Relaxed structures: Cs2PdF6

A uniaxial stress strained Cs2PdF6 along [111]. Positive strain is tensile. The atoms and the rest of the lattice relaxed, so that the only stress is the imposed one.

Cs2PdF6 (Fm-3m), relaxed in WC (SIESTA):
{"group": "Fm-3m", "cell": {"a": 8.78}, "sites": [["Cs", "8c", 0.25, 0.25, 0.25], ["F", "24e", 0, 0, 0.2196], ["Pd", "4a", 0, 0, 0]]}

Cs2PdF6 (Fm-3m), -2% uniaxial strain along [111], relaxed in r2SCAN (VASP):
{"group": "R-3m", "cell": {"a": 6.395, "c": 15.248}, "sites": [["Cs", "6c", 0, 0, 0.2523], ["F", "18h", 0.0493, 0.5247, 0.7394], ["Pd", "3a", 0, 0, 0]]}

Cs2PdF6 (Fm-3m), -2% uniaxial strain along [111], relaxed in PBEsol (GPAW):
{"group": "R-3m", "cell": {"a": 6.372, "c": 15.196}, "sites": [["Cs", "6c", 0, 0, 0.252], ["F", "18h", 0.048, 0.524, 0.7397], ["Pd", "3a", 0, 0, 0]]}

Cs2PdF6 (Fm-3m), -2% uniaxial strain along [111], relaxed in WC (SIESTA):
{"group": "R-3m", "cell": {"a": 6.244, "c": 14.907}, "sites": [["Cs", "6c", 0, 0, 0.2521], ["F", "18h", 0.042, 0.521, 0.7412], ["Pd", "3a", 0, 0, 0]]}

Cs2PdF6 (Fm-3m), -1% uniaxial strain along [111], relaxed in r2SCAN (VASP):
{"group": "R-3m", "cell": {"a": 6.374, "c": 15.403}, "sites": [["Cs", "6c", 0, 0, 0.2511], ["F", "18h", 0.0485, 0.5242, 0.7388], ["Pd", "3a", 0, 0, 0]]}

Cs2PdF6 (Fm-3m), -1% uniaxial strain along [111], relaxed in PBEsol (GPAW):
{"group": "R-3m", "cell": {"a": 6.349, "c": 15.351}, "sites": [["Cs", "6c", 0, 0, 0.251], ["F", "18h", 0.0471, 0.5236, 0.7391], ["Pd", "3a", 0, 0, 0]]}

Cs2PdF6 (Fm-3m), -1% uniaxial strain along [111], relaxed in WC (SIESTA):
{"group": "R-3m", "cell": {"a": 6.226, "c": 15.059}, "sites": [["Cs", "6c", 0, 0, 0.2511], ["F", "18h", 0.0414, 0.5207, 0.7406], ["Pd", "3a", 0, 0, 0]]}

Cs2PdF6 (Fm-3m), +1% uniaxial strain along [111], relaxed in r2SCAN (VASP):
{"group": "R-3m", "cell": {"a": 6.334, "c": 15.714}, "sites": [["Cs", "6c", 0, 0, 0.2491], ["F", "18h", 0.0469, 0.5235, 0.7375], ["Pd", "3a", 0, 0, 0]]}

Cs2PdF6 (Fm-3m), +1% uniaxial strain along [111], relaxed in PBEsol (GPAW):
{"group": "R-3m", "cell": {"a": 6.311, "c": 15.661}, "sites": [["Cs", "6c", 0, 0, 0.2491], ["F", "18h", 0.0456, 0.5228, 0.7378], ["Pd", "3a", 0, 0, 0]]}

Cs2PdF6 (Fm-3m), +1% uniaxial strain along [111], relaxed in WC (SIESTA):
{"group": "R-3m", "cell": {"a": 6.187, "c": 15.363}, "sites": [["Cs", "6c", 0, 0, 0.2488], ["F", "18h", 0.0396, 0.5198, 0.7392], ["Pd", "3a", 0, 0, 0]]}

Cs2PdF6 (Fm-3m), +2% uniaxial strain along [111], relaxed in r2SCAN (VASP):
{"group": "R-3m", "cell": {"a": 6.316, "c": 15.87}, "sites": [["Cs", "6c", 0, 0, 0.2481], ["F", "18h", 0.0462, 0.5231, 0.7368], ["Pd", "3a", 0, 0, 0]]}

Cs2PdF6 (Fm-3m), +2% uniaxial strain along [111], relaxed in PBEsol (GPAW):
{"group": "R-3m", "cell": {"a": 6.292, "c": 15.816}, "sites": [["Cs", "6c", 0, 0, 0.2483], ["F", "18h", 0.0449, 0.5225, 0.7372], ["Pd", "3a", 0, 0, 0]]}

Cs2PdF6 (Fm-3m), +2% uniaxial strain along [111], relaxed in WC (SIESTA):
{"group": "R-3m", "cell": {"a": 6.169, "c": 15.516}, "sites": [["Cs", "6c", 0, 0, 0.248], ["F", "18h", 0.0388, 0.5194, 0.7385], ["Pd", "3a", 0, 0, 0]]}

Cs2PdF6 (Fm-3m), +2% uniaxial strain along [111], other dimensions held, relaxed in r2SCAN (VASP):
{"group": "R-3m", "cell": {"a": 6.352, "c": 15.87}, "sites": [["Cs", "6c", 0, 0, 0.2486], ["F", "18h", 0.0477, 0.5239, 0.7368], ["Pd", "3a", 0, 0, 0]]}

Cs2PdF6 (Fm-3m), +2% uniaxial strain along [111], other dimensions held, relaxed in PBEsol (GPAW):
{"group": "R-3m", "cell": {"a": 6.33, "c": 15.816}, "sites": [["Cs", "6c", 0, 0, 0.2488], ["F", "18h", 0.0465, 0.5233, 0.7371], ["Pd", "3a", 0, 0, 0]]}

Cs2PdF6 (Fm-3m), +2% uniaxial strain along [111], other dimensions held, relaxed in WC (SIESTA):
{"group": "R-3m", "cell": {"a": 6.21, "c": 15.516}, "sites": [["Cs", "6c", 0, 0, 0.2488], ["F", "18h", 0.0408, 0.5204, 0.7385], ["Pd", "3a", 0, 0, 0]]}
